Relaxed structures: CaZrTi2O7

In CaZrTi2O7, every Ti atom was replaced by Sn or Hf. Each began in the structure of CaZrTi2O7, and the atoms and the lattice relaxed within its symmetry.

CaZrTi2O7 (C2), relaxed in r2SCAN:
{"group": "C2", "cell": {"a": 6.693, "b": 9.113, "c": 5.162, "beta": 100.74}, "sites": [["Ca", "2a", 0, 0.99, 0], ["O", "2b", 0, 0.263, 0.5], ["O", "4c", 0.079, 0.7889, 0.2737], ["O", "4c", 0.2043, 0.4635, 0.2135], ["O", "4c", 0.2452, 0.6315, 0.801], ["Ti", "4c", 0.2448, 0.2917, 0.404], ["Zr", "2a", 0, 0.6078, 0]]}

CaZrSn2O7 (C2), relaxed in PBEsol:
{"group": "C2", "cell": {"a": 6.763, "b": 9.368, "c": 5.375, "beta": 99.95}, "sites": [["Ca", "2a", 0, 0.9951, 0], ["O", "2b", 0, 0.235, 0.5], ["O", "4c", 0.0589, 0.7962, 0.2674], ["O", "4c", 0.1948, 0.4731, 0.2113], ["O", "4c", 0.2445, 0.6259, 0.8182], ["Sn", "4c", 0.247, 0.7931, 0.5988], ["Zr", "2a", 0, 0.6049, 0]]}

CaZrHf2O7 (C2), relaxed in PBEsol:
{"group": "C2", "cell": {"a": 6.818, "b": 9.158, "c": 5.437, "beta": 99.22}, "sites": [["Ca", "2a", 0, 0.9938, 0], ["Hf", "4c", 0.2442, 0.7922, 0.5965], ["O", "2b", 0, 0.2487, 0.5], ["O", "4c", 0.0583, 0.7935, 0.2663], ["O", "4c", 0.1946, 0.4738, 0.2116], ["O", "4c", 0.2445, 0.6209, 0.8103], ["Zr", "2a", 0, 0.6085, 0]]}

CaZrSn2O7 (C2), held on the lattice of CaZrTi2O7, relaxed in r2SCAN:
{"group": "C2", "cell": {"a": 6.695, "b": 9.113, "c": 5.161, "beta": 100.75}, "sites": [["Ca", "2a", 0, 0.004, 0], ["O", "2b", 0, 0.2332, 0.5], ["O", "4c", 0.0577, 0.8001, 0.2578], ["O", "4c", 0.2054, 0.4772, 0.2153], ["O", "4c", 0.2306, 0.612, 0.7827], ["Sn", "4c", 0.2468, 0.7942, 0.5942], ["Zr", "2a", 0, 0.6079, 0]]}

CaZrSn2O7 (C2), held on the lattice of CaZrTi2O7, relaxed in PBEsol:
{"group": "C2", "cell": {"a": 6.621, "b": 9.113, "c": 5.158, "beta": 100.59}, "sites": [["Ca", "2a", 0, 0.0043, 0], ["O", "2b", 0, 0.2285, 0.5], ["O", "4c", 0.0571, 0.8012, 0.2557], ["O", "4c", 0.2059, 0.4785, 0.2142], ["O", "4c", 0.2304, 0.6105, 0.7803], ["Sn", "4c", 0.2463, 0.7949, 0.5954], ["Zr", "2a", 0, 0.6087, 0]]}
